Relaxed structures: Mn2Ni4InGa

A uniaxial stress strained Mn2Ni4InGa along [1-100]. Positive strain is tensile. Indices refer to the conventional cell of the ordered crystal (R-3m). On the cubic axes of the simpler crystal in which Ga and In aren't told apart, [1-100] is of the type <211>. The atoms and the rest of the lattice relaxed, so that the only stress is the imposed one.

Mn2Ni4InGa (R-3m), -1.2% uniaxial strain along [1-100], spin-polarized, relaxed in PBEsol (VASP):
{"group": "C2/m", "cell": {"a": 7.044, "b": 4.149, "c": 7.147, "beta": 108.04}, "sites": [["Ga", "2a", 0, 0, 0], ["In", "2d", 0, 0.5, 0.5], ["Mn", "4i", 0.2492, 0.5, 0.2468], ["Ni", "4i", 0.1176, 0, 0.3536], ["Ni", "4i", 0.1288, 0.5, 0.8859]]}

Mn2Ni4InGa (R-3m), -2.4% uniaxial strain along [1-100], spin-polarized, relaxed in PBEsol (VASP):
{"group": "C2/m", "cell": {"a": 6.956, "b": 4.186, "c": 7.102, "beta": 106.67}, "sites": [["Ga", "2a", 0, 0, 0], ["In", "2d", 0, 0.5, 0.5], ["Mn", "4i", 0.2495, 0.5, 0.2464], ["Ni", "4i", 0.1173, 0, 0.3539], ["Ni", "4i", 0.129, 0.5, 0.8857]]}

Mn2Ni4InGa (R-3m), -3.6% uniaxial strain along [1-100], spin-polarized, relaxed in PBEsol (VASP):
{"group": "C2/m", "cell": {"a": 6.873, "b": 4.22, "c": 7.067, "beta": 105.42}, "sites": [["Ga", "2a", 0, 0, 0], ["In", "2d", 0, 0.5, 0.5], ["Mn", "4i", 0.2497, 0.5, 0.2459], ["Ni", "4i", 0.1172, 0, 0.3545], ["Ni", "4i", 0.1291, 0.5, 0.8855]]}

Mn2Ni4InGa (R-3m), -3.6% uniaxial strain along [1-100], other dimensions held, spin-polarized, relaxed in PBEsol (VASP):
{"group": "C2/m", "cell": {"a": 6.872, "b": 4.116, "c": 7.163, "beta": 108.65}, "sites": [["Ga", "2a", 0, 0, 0], ["In", "2d", 0, 0.5, 0.5], ["Mn", "4i", 0.248, 0.5, 0.2464], ["Ni", "4i", 0.1158, 0, 0.3519], ["Ni", "4i", 0.1289, 0.5, 0.8855]]}
